Trigonal ZnSnBi2 from first principles

This crystal was derived from HgSnBi2 (R3m; itself made from InSb by substitution) by replacing Hg by Zn.

Structure relaxed by PBE in the program VASP. Relaxed separately: the machine-learned potential PET-MAD-S 1.6.

Computing times, on virtual CPUs of a shared server
Method | k-points | One run
PBE (VASP) | 9×9×9 | 2.2 min on 1 CPU
r2SCAN (VASP) | 9×9×9 | 14 min on 1 CPU
PET-MAD-S 1.6 | n/a | under 1 s on 1 CPU
One run is the wall time to compute the 4-atom cell from scratch, at fixed geometry with those k-points, plus any analysis of its bands, orbitals and charges, which differs between methods.

The density of states is a broadened average over interpolated bands, and can be 20% or more from the value at the Fermi level itself. The Fermi velocity is from interpolated bands, which at times puts it 10 to 20% too low.

data_ZnSnBi2
_symmetry_space_group_name_H-M 'R3m'
_symmetry_Int_Tables_number 160
_cell_length_a 4.684
_cell_length_b 4.684
_cell_length_c 22.633
_cell_angle_alpha 90
_cell_angle_beta 90
_cell_angle_gamma 120
loop_
_atom_site_label
_atom_site_fract_x
_atom_site_fract_y
_atom_site_fract_z
Sn1 0 0 0.5077
Zn1 0 0 0.9878
Bi1 0 0 0.1163
Bi2 0 0 0.6381

At 0 K, PET-MAD-S 1.6 finds no imaginary vibration in a supercell of 32 atoms. In PBE it is unstable against its elements.

Property | PBE | PET-MAD-S 1.6
Formation energy (eV/atom) | 0.068 | 0.050
Volume per atom (Å³) | 35.84 | 34.61
Bulk modulus (GPa) | n/a | 37
Density of states at E_F (states/eV per atom) | 0.18 | n/a
Mean Fermi velocity (10⁵ m/s) | 5.7 | n/a

It has no band gap in PBE.